Cubic Cs2CaHgF6 from first principles

Cs2CaHgF6 was derived from CsSrF3 (Pm-3m) by replacing Sr by Pb, then replacing Pb by Hg, then replacing 50% of the Hg by Ca in an ordered pattern.

How was it computed?
PBE: plane-wave DFT (VASP), gave the structure
G0W0@PBE: many-body GW (VASP), at the PBE geometry
SevenNet-l3i5: machine-learned potential, relaxed for itself
rSCAN: meta-GGA DFT (GPAW), at the PBE geometry

The G0W0@PBE gap is rough, as its k-mesh is coarse. Spin-orbit coupling is left out of the properties listed below, though the crystal holds Hg.

Where are the atoms?
data_Cs2CaHgF6
_symmetry_space_group_name_H-M 'Fm-3m'
_symmetry_Int_Tables_number 225
_cell_length_a 9.255
_cell_length_b 9.255
_cell_length_c 9.255
_cell_angle_alpha 90
_cell_angle_beta 90
_cell_angle_gamma 90
loop_
_atom_site_label
_atom_site_fract_x
_atom_site_fract_y
_atom_site_fract_z
F1 0 0 0.2543
Ca1 0 0 0.5
Hg1 0 0 0
Cs1 0.25 0.25 0.25

Ca has 6 F at 2.27 Å; Hg has 6 F at 2.35 Å.

What is known of its stability?
At 0 K, PBE finds no imaginary vibration at the zone centre.

What does the calculation predict?
Property | Method and value
Band gap (eV) | PBE gives 3.33, G0W0@PBE gives 6.17, rSCAN gives 4.08
Formation energy (eV/atom) | PBE gives −2.726, SevenNet-l3i5 gives −2.763
Volume per atom (Å³) | PBE gives 19.82, SevenNet-l3i5 gives 19.95
Mean static permittivity | PBE gives 11.0
Bulk modulus (GPa) | PBE gives 49, SevenNet-l3i5 gives 45
Harmonic-mean electron mass (m_e) | PBE gives 0.722
Harmonic-mean hole mass (m_e) | PBE gives 1.72

In PBE the gap is indirect; the valence edge is mainly F p and Hg d.

Computing times, on virtual CPUs of a shared server
Method | k-points | One run
PBE (VASP) | 5×5×5 | not given
rSCAN (GPAW) | 5×5×5 | 9.6 min on 4 CPUs
HSE06@PBE (GPAW) | 3×3×3 | 1.7 min on 4 CPUs
G0W0@PBE (VASP) | 2×2×2 | not given
SevenNet-l3i5 | n/a | under 1 s on 1 CPU
One run is the wall time to compute the 10-atom cell from scratch, at fixed geometry with those k-points, plus any analysis of its bands, orbitals and charges, which differs between methods.